Relaxed structures: CaCO3

Biaxial strain was applied to CaCO3 in the (0001) plane. Positive strain is tensile. The atoms and the rest of the lattice relaxed, so that the only stress is the imposed one.

CaCO3 (R-3c), relaxed in PW91 (SIESTA):
{"group": "R-3c", "cell": {"a": 5.023, "c": 17.286}, "sites": [["C", "6a", 0, 0, 0.25], ["Ca", "6b", 0, 0, 0], ["O", "18e", 0, 0.2603, 0.25]]}

CaCO3 (R-3c), -0.8% biaxial strain in the (0001) plane, relaxed in PBEsol (VASP):
{"group": "R-3c", "cell": {"a": 4.967, "c": 17.044}, "sites": [["C", "6a", 0, 0, 0.25], ["Ca", "6b", 0, 0, 0], ["O", "18e", 0, 0.2605, 0.75]]}

CaCO3 (R-3c), -0.8% biaxial strain in the (0001) plane, relaxed in PW91 (SIESTA):
{"group": "R-3c", "cell": {"a": 4.983, "c": 17.472}, "sites": [["C", "6a", 0, 0, 0.25], ["Ca", "6b", 0, 0, 0], ["O", "18e", 0, 0.2623, 0.25]]}

CaCO3 (R-3c), +0.8% biaxial strain in the (0001) plane, relaxed in PBEsol (VASP):
{"group": "R-3c", "cell": {"a": 5.047, "c": 16.669}, "sites": [["C", "6a", 0, 0, 0.25], ["Ca", "6b", 0, 0, 0], ["O", "18e", 0, 0.2567, 0.75]]}

CaCO3 (R-3c), +0.8% biaxial strain in the (0001) plane, relaxed in PW91 (SIESTA):
{"group": "R-3c", "cell": {"a": 5.063, "c": 17.102}, "sites": [["C", "6a", 0, 0, 0.25], ["Ca", "6b", 0, 0, 0], ["O", "18e", 0, 0.2584, 0.75]]}

CaCO3 (R-3c), +1.6% biaxial strain in the (0001) plane, relaxed in PBEsol (VASP):
{"group": "R-3c", "cell": {"a": 5.087, "c": 16.484}, "sites": [["C", "6a", 0, 0, 0.25], ["Ca", "6b", 0, 0, 0], ["O", "18e", 0, 0.2548, 0.25]]}

CaCO3 (R-3c), +1.6% biaxial strain in the (0001) plane, relaxed in PW91 (SIESTA):
{"group": "R-3c", "cell": {"a": 5.103, "c": 16.919}, "sites": [["C", "6a", 0, 0, 0.25], ["Ca", "6b", 0, 0, 0], ["O", "18e", 0, 0.2566, 0.75]]}

CaCO3 (R-3c), +1.6% biaxial strain in the (0001) plane, other dimensions held, relaxed in PBEsol (VASP):
{"group": "R-3c", "cell": {"a": 5.087, "c": 16.855}, "sites": [["C", "6a", 0, 0, 0.25], ["Ca", "6b", 0, 0, 0], ["O", "18e", 0, 0.2551, 0.25]]}

CaCO3 (R-3c), +1.6% biaxial strain in the (0001) plane, other dimensions held, relaxed in PW91 (SIESTA):
{"group": "R-3c", "cell": {"a": 5.103, "c": 17.288}, "sites": [["C", "6a", 0, 0, 0.25], ["Ca", "6b", 0, 0, 0], ["O", "18e", 0, 0.2569, 0.75]]}
